Trigonal TaRhCuNi3 from first principles

TaRhCuNi3 was built from TaRhNi4 (F-43m) by replacing 25% of the Ni by Cu in an ordered pattern.

Method
r2SCAN: meta-GGA DFT (our DFT code), gave the structure
MACE-MPA-0: machine-learned potential, relaxed for itself

Computing times, on virtual CPUs of a shared AMD EPYC server
Method | k-points | One run
r2SCAN (our DFT code) | 11×11×11 | 2.1 min on 1 CPU
rMS-RPBEl (VASP) | 11×11×11 | not given
r2SCAN+rVV10 (our DFT code) | 11×11×11 | 62 s on 1 CPU
MACE-MPA-0 | n/a | under 1 s on 1 CPU
One run is the wall time to compute the 6-atom cell from scratch, at fixed geometry with those k-points, plus any analysis of its bands, orbitals and charges, which differs between methods.

The properties listed below are for a state with no moment on Ni. The density of states is a broadened average over interpolated bands, and can be 20% or more from the value at the Fermi level itself.

Structure
The crystal is trigonal (R3m). Its primitive cell in fractional coordinates:
a, b, c = 4.686, 4.672, 4.686 Å; α, β, γ = 59.9°, 60°, 59.9°
Cu 0.3762 0.8713 0.3762
Ni 0.3759 0.3733 0.8749
Ni 0.3759 0.3733 0.3759
Ni 0.8749 0.3733 0.3759
Rh 0.7499 0.7504 0.7499
Ta 0.9973 0.0082 0.9973

Properties
Property | r2SCAN | MACE-MPA-0
Formation energy (eV/atom) | −0.241 | −0.242
Volume per atom (Å³) | 12.07 | 12.47
Bulk modulus (GPa) | 247 | 226
Density of states within 0.4 eV of E_F (states/eV per atom) | 0.91 | n/a
Shear modulus (GPa) | 113 | 99
Debye temperature from elasticity (K) | 445 | 419

It has no band gap in r2SCAN, and the states at the Fermi level are mainly Ni d and Rh d.

Stability
At 0 K, PBEsol in our DFT code finds no imaginary vibration at the zone centre. Its r2SCAN energy of mixing from TaRhNi4 and TaRhCu4 in the F-43m structure is +10 meV/atom.